Relaxed structures: AuGaS2

In AuGaS2, every S atom was replaced by Se or Te. Each began in the structure of AuGaS2, and the atoms and the lattice relaxed within its symmetry.

AuGaSe2 (C2/m), held on the lattice of AuGaS2, relaxed in PBE (VASP):
{"group": "C2/m", "cell": {"a": 6.401, "b": 3.628, "c": 7.091, "beta": 116.36}, "sites": [["Au", "2d", 0, 0.5, 0.5], ["Ga", "2a", 0, 0, 0], ["Se", "4i", 0.2242, 0, 0.7718]]}
